MgAu6Zn5 (Immm)

The starting structure is a calculated one from the Alexandria database (agm006101758).

Method
The geometry is from r2SCAN (our DFT code, 500 eV cutoff) under symmetry constraints. Values from PBEsol (our DFT code) and the machine-learned potential SevenNet-l3i5 follow a separate relaxation.

Computing times, on virtual CPUs of a shared AMD EPYC server
Method | k-points | One run
r2SCAN (our DFT code) | 7×7×7 | 1.9 min on 1 CPU
r2SCAN (VASP) | 7×7×7 | not given
PBEsol (our DFT code) | 7×7×7 | 1.9 min on 1 CPU
r2SCAN+SOC (our DFT code) | 7×7×7 | 75 s on 4 CPUs
HSE06 (our DFT code) | 7×7×7 | 42 s on 16 CPUs
HISS (our DFT code) | 7×7×7 | 44 s on 16 CPUs
SevenNet-l3i5 | n/a | under 1 s on 1 CPU
One run is the wall time to compute the 12-atom cell from scratch, at fixed geometry with those k-points, plus any analysis of its bands, orbitals and charges, which differs between methods.

The density of states is a broadened average over interpolated bands, and can be 20% or more from the value at the Fermi level itself.

Structure
data_MgAu6Zn5
_symmetry_space_group_name_H-M 'Immm'
_symmetry_Int_Tables_number 71
_cell_length_a 4.455
_cell_length_b 6.481
_cell_length_c 13.208
_cell_angle_alpha 90
_cell_angle_beta 90
_cell_angle_gamma 90
loop_
_atom_site_label
_atom_site_fract_x
_atom_site_fract_y
_atom_site_fract_z
Mg1 0 0 0
Zn1 0 0.5 0
Zn2 0 0 0.3321
Zn3 0.5 0 0.1596
Au1 0 0.2393 0.5
Au2 0 0.2555 0.1707

Properties
Formation energy (eV/atom): r2SCAN gives −0.289, PBEsol gives −0.291, SevenNet-l3i5 gives −0.291
Volume per atom (Å³): r2SCAN gives 15.89, PBEsol gives 15.60, SevenNet-l3i5 gives 16.51
Bulk modulus (GPa): PBEsol gives 132
Density of states within 0.4 eV of E_F (states/eV per atom): r2SCAN gives 0.22, PBEsol gives 0.23
Highest phonon at Γ (cm⁻¹): PBEsol gives 255, SevenNet-l3i5 gives 225

It has no band gap in r2SCAN. It has none in HSE06 or HISS either.

Stability
At 0 K, PBEsol finds no imaginary vibration at the zone centre, though SevenNet-l3i5 finds almost no stiffness against one strain.